MgPt4Ni4 (I4/mmm)

This crystal was modelled from MgPt4Pd4 (I4/mmm) by replacing Pd by Ni.

Our DFT code relaxed the cell in PBEsol, with our DFT code's soft PAW datasets, plane waves to 420 eV, Gaussian smearing of 0.1 eV. A copy was also relaxed with the hybrid HSE06 (our DFT code), the machine-learned potential MACE-MPA-0 and r2SCAN (our DFT code).

Computing times, on virtual CPUs of a shared AMD EPYC server
Method | k-points | One run
PBEsol (our DFT code) | 9×9×9 | 96 s on 1 CPU
r2SCAN (our DFT code) | 9×9×9 | 95 s on 1 CPU
HSE06 (our DFT code) | 9×9×9 | 98 s on 16 CPUs
MACE-MPA-0 | n/a | under 1 s on 1 CPU
PBEsol+DMFT (w2dynamics) | 10×10×10 | not given
One run is the wall time to compute the 9-atom cell from scratch, at fixed geometry with those k-points, plus any analysis of its bands, orbitals and charges, which differs between methods. DMFT's k-points and times are for primitive cells, which can have fewer atoms, and one run covers its bands and all the iterations of its loop.

HSE06 tends to make a metal's bands too wide and its moments too large, so a GGA is often nearer to measurement. The density of states is a broadened average over interpolated bands, and can be 20% or more from the value at the Fermi level itself. The spins were started parallel, and another order may lie lower.

Formation energy (eV/atom): PBEsol gives −0.181, MACE-MPA-0 gives −0.206
Spin moment per atom (μB): PBEsol gives 0.22, HSE06 gives 0.55, r2SCAN gives 0.44
Volume per atom (Å³): PBEsol gives 13.06, MACE-MPA-0 gives 13.71
Bulk modulus (GPa): PBEsol gives 206, MACE-MPA-0 gives 186
Density of states within 0.4 eV of E_F (states/eV per atom): PBEsol gives 1.38, HSE06 gives 0.35, r2SCAN gives 0.90
Shear modulus (GPa): PBEsol gives 89, MACE-MPA-0 gives 81

It has no band gap in PBEsol, and the states at the Fermi level are mainly Ni d and Pt d. It has none in HSE06 either. The force field EAM disagrees on the shear modulus, giving 51 GPa. VdW-DF2 in the program VASP disagrees on the volume per atom, giving 14.87 Å³. Dynamical mean-field theory (PBEsol+DMFT in w2dynamics; U = 8.5 eV and J = 0.93 eV on Ni d) describes the paramagnet at 600 K. Such results depend on U and J. The paramagnet is a Fermi liquid. It has a mass enhancement of 1.7 and no large unscreened d moment.

At 0 K, PBEsol finds no imaginary vibration at the zone centre.

data_MgPt4Ni4
_symmetry_space_group_name_H-M 'I4/mmm'
_symmetry_Int_Tables_number 139
_cell_length_a 7.998
_cell_length_b 7.998
_cell_length_c 3.674
_cell_angle_alpha 90
_cell_angle_beta 90
_cell_angle_gamma 90
loop_
_atom_site_label
_atom_site_fract_x
_atom_site_fract_y
_atom_site_fract_z
Mg1 0 0 0
Ni1 0.3284 0.3284 0
Pt1 0 0.3222 0